Relaxed structures: NbTaSi2

In NbTaSi2, one Ta atom in 8 was replaced by W or Pb. All runs used one cell of 32 atoms, in which the atoms and the lattice relaxed.

W substituting for Ta in NbTaSi2 (Pmm2), 1 in 8, relaxed in PBEsol (VASP):
{"group": "Fmm2", "cell": {"a": 12.825, "b": 15.904, "c": 9.766}, "sites": [["Nb", "8d", 0.1243, 0, 0.1349], ["Nb", "8d", 0.1249, 0, 0.6338], ["Nb", "16e", 0.1248, 0.2498, 0.6344], ["Si", "8c", 0, 0.1244, 0.5622], ["Si", "8c", 0, 0.1253, 0.064], ["Si", "16e", 0.1209, 0.1239, 0.3159], ["Si", "16e", 0.1264, 0.1245, 0.8149], ["Si", "16e", 0.2494, 0.125, 0.0656], ["Ta", "4a", 0, 0, 0.8837], ["Ta", "8b", 0.25, 0.25, 0.3842], ["Ta", "8c", 0, 0.2483, 0.884], ["Ta", "8d", 0.2481, 0, 0.3836], ["W", "4a", 0, 0, 0.3871]]}

Pb substituting for Ta in NbTaSi2 (Pmm2), 1 in 8, relaxed in PBEsol (VASP):
{"group": "Fmm2", "cell": {"a": 12.793, "b": 16.108, "c": 9.889}, "sites": [["Nb", "8d", 0.1231, 0, 0.6371], ["Nb", "8d", 0.1248, 0, 0.1365], ["Nb", "16e", 0.1261, 0.2496, 0.6337], ["Pb", "4a", 0, 0, 0.3848], ["Si", "8c", 0, 0.1261, 0.0583], ["Si", "8c", 0, 0.129, 0.5893], ["Si", "16e", 0.1268, 0.1247, 0.8184], ["Si", "16e", 0.1335, 0.13, 0.3026], ["Si", "16e", 0.2493, 0.1234, 0.561], ["Ta", "4a", 0, 0, 0.8865], ["Ta", "8b", 0.25, 0.25, 0.3882], ["Ta", "8c", 0, 0.247, 0.3836], ["Ta", "8d", 0.2453, 0, 0.3841]]}
